Crystal record: TaVC2 (P-3m1)

TaVC2 was built from MoVC2 (P-3m1; itself made from MoN by substitution) by replacing Mo by Ta.

The DFT code relaxed the cell in PBEsol, with the DFT code's soft PAW datasets, plane waves to 420 eV, Gaussian smearing of 0.1 eV. A copy was also relaxed with the machine-learned potential MACE-MPA-0.

Computing times, on virtual CPUs of a shared Intel Xeon (Granite Rapids) server
Method | k-points | One run
PBEsol | 14×14×7 | 16 s on 1 CPU
r2SCAN | 14×14×7 | 21 s on 1 CPU
MACE-MPA-0 | n/a | under 1 s on 1 CPU
One run is the wall time to compute the 4-atom cell from scratch, at fixed geometry with those k-points, plus any analysis of its bands, orbitals and charges, which differs between methods.

The formation energy's elemental references include diamond-cubic C. The plasma energy is the unscreened one, from the bands' slopes on the Fermi surface, which was sampled on a fine grid of its own, and not on the k-mesh. It is not the plasmon's energy, which is shifted by transitions between bands. Among metals that have been measured, Drude fits to optical data mostly come within 10% of such values for simple and noble metals. They are up to about 40% lower for transition metals and their compounds, and lower still for strongly correlated ones. The mean over directions is a root mean square. Spin-orbit coupling can matter with Ta: in tests on metals with 5d elements, it lowered the plasma energy by 5% typically and 17% at most. The resistivity is only the part that phonons cause in a perfect, ordered crystal, by the Boltzmann equation with harmonic phonons and no thermal expansion. In tests, half of 39 compounds measured 1.2 to 2 times PBEsol's, in part from their defects. A third measured more, carbides often several times as much, and a few somewhat less. Spin-orbit coupling is left out, and can matter with Ta: in tests with Ta, W, Re, Ir and Pt, leaving it out put the resistivity 4 to 36% low. The mean over directions is the inverse of the mean conductivity, and is near a polycrystal's value.

The crystal is trigonal (P-3m1). Its primitive cell in extended XYZ format, in Å:
4
Lattice="3.0087 0 0 -1.5043 2.6056 0 0 0 5.2943" pbc="T T T"
C 1.504 0.869 1.412
C 0 1.737 3.883
V 0 0 2.647
Ta 0 0 0

At 0 K, PBEsol finds no imaginary vibration in a supercell of 72 atoms.

Formation energy (eV/atom): PBEsol gives −0.251, MACE-MPA-0 gives −0.296
Volume per atom (Å³): PBEsol gives 10.38, MACE-MPA-0 gives 10.56
Resistivity from phonons at 300 K (mean over directions), in μΩ cm: PBEsol gives 30.9
Drude plasma energy (mean over directions), in eV: PBEsol gives 4.35

It has no band gap in PBEsol, and the states at the Fermi level are mainly V d and Ta d.